Relaxed structures: HfNiSi2

Hydrostatic pressure was applied to HfNiSi2. The atoms and the lattice relaxed at each pressure.

HfNiSi2 (Pmma), unstable to distortion according to a learned potential, relaxed in r2SCAN (VASP):
{"group": "Pmma", "cell": {"a": 7.037, "b": 3.544, "c": 4.792}, "sites": [["Hf", "2d", 0, 0.5, 0.5], ["Ni", "2a", 0, 0, 0], ["Si", "2e", 0.25, 0, 0.6996], ["Si", "2f", 0.25, 0.5, 0.0556]]}

HfNiSi2 (Pmma), at 3 GPa, relaxed in PBE (GPAW):
{"group": "Pmma", "cell": {"a": 7.143, "b": 3.546, "c": 4.713}, "sites": [["Hf", "2d", 0, 0.5, 0.5], ["Ni", "2a", 0, 0, 0], ["Si", "2e", 0.25, 0, 0.6898], ["Si", "2f", 0.25, 0.5, 0.0562]]}

HfNiSi2 (Pmma), at 6 GPa, relaxed in PBE (GPAW):
{"group": "Pmma", "cell": {"a": 7.131, "b": 3.528, "c": 4.649}, "sites": [["Hf", "2d", 0, 0.5, 0.5], ["Ni", "2a", 0, 0, 0], ["Si", "2e", 0.25, 0, 0.6855], ["Si", "2f", 0.25, 0.5, 0.0547]]}

HfNiSi2 (Pmma), at 12 GPa, relaxed in PBE (GPAW):
{"group": "Pmma", "cell": {"a": 7.118, "b": 3.5, "c": 4.523}, "sites": [["Hf", "2d", 0, 0.5, 0.5], ["Ni", "2a", 0, 0, 0], ["Si", "2e", 0.25, 0, 0.6752], ["Si", "2f", 0.25, 0.5, 0.0512]]}

HfNiSi2 (Pmma), at 12 GPa, relaxed in r2SCAN (VASP):
{"group": "Pmma", "cell": {"a": 6.984, "b": 3.482, "c": 4.566}, "sites": [["Hf", "2d", 0, 0.5, 0.5], ["Ni", "2a", 0, 0, 0], ["Si", "2e", 0.25, 0, 0.6852], ["Si", "2f", 0.25, 0.5, 0.0502]]}
